Relaxed structures: Si3C

The amount of P in Si3C was varied, by putting it in place of one Si atom (next to 2 C) in cells of 32, 16 and 8 atoms. In each cell the atoms and the lattice relaxed.

P substituting for Si (next to 2 C) in Si3C (P-4m2), 4.17% P, relaxed in PBE (GPAW):
{"group": "Fmm2", "cell": {"a": 13.789, "b": 13.838, "c": 9.986}, "sites": [["C", "8c", 0, 0.1206, 0.878], ["C", "8c", 0, 0.1253, 0.3745], ["C", "16e", 0.2491, 0.1247, 0.374], ["P", "4a", 0, 0, 0.9803], ["Si", "4a", 0, 0, 0.4755], ["Si", "8b", 0.25, 0.25, 0.4758], ["Si", "8c", 0, 0.2499, 0.9768], ["Si", "8d", 0.1254, 0, 0.1231], ["Si", "8d", 0.1258, 0, 0.6248], ["Si", "8d", 0.2499, 0, 0.4734], ["Si", "16e", 0.1238, 0.1257, 0.2734], ["Si", "16e", 0.1247, 0.2493, 0.6258], ["Si", "16e", 0.1259, 0.1238, 0.7746]]}

P substituting for Si (next to 2 C) in Si3C (P-4m2), 8.33% P, relaxed in PBE (GPAW):
16
Lattice="0 6.8376 0 -7.0203 0 0 3.5102 3.4188 4.9713" pbc="T T T"
C -3.5 3.419 0.002
C -0.01 3.419 0.002
C -3.483 6.838 0.009
C -0.027 6.838 0.009
Si -5.265 3.419 0.965
Si -1.755 3.419 1.007
P -5.265 6.838 1
Si -1.755 6.838 1.011
Si -5.265 1.71 2.48
Si -5.265 5.127 2.48
Si -1.755 5.126 2.507
Si -1.755 8.549 2.507
Si -3.512 5.138 3.962
Si 0.002 5.138 3.962
Si -3.512 8.537 3.962
Si 0.002 8.537 3.962

P substituting for Si (next to 2 C) in Si3C (P-4m2), 16.7% P, relaxed in PBE (GPAW):
8
Lattice="-3.6051 3.3845 0 -3.6051 -3.3845 0 3.6051 0 4.8643" pbc="T T T"
C -7.156 0 0.031
C -3.659 0 0.031
Si -1.803 0 0.914
P -5.408 0 0.971
Si -1.803 -1.702 2.445
Si -1.803 1.702 2.445
Si 0 -1.692 3.878
Si 0 1.692 3.878
